Trigonal AuBiAsBr from first principles

The starting structure is that of PbTe (Fm-3m), with Pb replaced by equal parts of Au and Bi and Te replaced by equal parts of As and Br in one ordered arrangement.

How was it computed?
PBE+D3(BJ): plane-wave DFT (VASP), gave the structure

Computing times, on virtual CPUs of a shared server
Method | k-points | One run
PBE+D3(BJ) (VASP) | 10×10×10 | 4.7 min on 1 CPU
One run is the wall time to compute the 4-atom cell from scratch, at fixed geometry with those k-points, plus any analysis of its bands, orbitals and charges, which differs between methods.

The density of states is a broadened average over interpolated bands, and can be 20% or more from the value at the Fermi level itself. The formation energy's elemental references include the Br2 molecule.

Where are the atoms?
The crystal is trigonal (R3m). Its primitive cell in JSON:
{"lattice_angstrom": [[-3.7525, 0.0, 2.1665], [3.7525, 0.0, 2.1665], [1.2508, 6.646, -2.1665]], "species": ["As", "Br", "Au", "Bi"], "fractional": [[0.9139, 0.957, 0.8709], [0.9892, 0.4946, 0.4838], [0.638, 0.319, 0.957], [0.4589, 0.7294, 0.1883]]}

What does the calculation predict?
Property | PBE+D3(BJ)
Formation energy (eV/atom) | −0.195
Volume per atom (Å³) | 27.02
Density of states at E_F (states/eV per atom) | 0.14

It has no band gap in PBE+D3(BJ).